Ba3Al2SnO8 (Cm)

Ba3Al2SnO8 was modelled from Ba3Al2TiO8 (Cm; itself made from SrLaAlO4 by substitution) by replacing Ti by Sn.

Method
VASP relaxed the cell in PBEsol, with PBE PAW potentials (O, Al, Sn_d, Ba_sv_GW), a 520 eV cutoff, Gaussian smearing of 0.02 eV. A copy was also relaxed with the machine-learned potential SevenNet-0.

Computing times, on virtual CPUs of a shared server
Method | k-points | One run
PBEsol (VASP) | 7×7×3 | 3.9 min on 2 CPUs
SevenNet-0 | n/a | under 1 s on 1 CPU
One run is the wall time to compute the 14-atom cell from scratch, at fixed geometry with those k-points, plus any analysis of its bands, orbitals and charges, which differs between methods.

In PBEsol, the valence edge lies off the points of symmetry and was only roughly located, which at times puts the hole mass 10% or more off.

Structure
The crystal is monoclinic (Cm). Its primitive cell in POSCAR format:
Ba3Al2SnO8
1.0
1.0096 -3.7687 0
6.304 3.7084 0.161
-2.0894 -0.5597 6.8778
O Al Sn Ba
8 2 1 3
Direct
0.8645 0.7289 0.3613
0.2235 0.4469 0.1322
0.4871 0.9743 0.4699
0.0242 0.0484 0.2387
0.8295 0.6589 0.9167
0.1463 0.2925 0.592
0.4603 0.9206 0.0151
0.9931 0.9862 0.7605
0.9613 0.9227 0.9875
0.0071 0.0141 0.4932
0.3694 0.7387 0.2053
0.6482 0.2964 0.319
0.6423 0.2846 0.8443
0.3434 0.6868 0.6642

Sn has 5 O at 1.98 to 2.26 Å.

Properties
Property | PBEsol | SevenNet-0
Band gap (eV) | 1.92 | n/a
Formation energy (eV/atom) | −2.631 | −2.517
Volume per atom (Å³) | 13.61 | 14.44
Bulk modulus (GPa) | n/a | 65
Harmonic-mean electron mass (m_e) | 0.442 | n/a
Harmonic-mean hole mass (m_e) | 1.90 | n/a

In PBEsol the gap is indirect; the valence edge is mainly O p; the conduction edge is mainly O p and Sn s.

Stability
At 0 K, SevenNet-0 finds no imaginary vibration in a supercell of 28 atoms.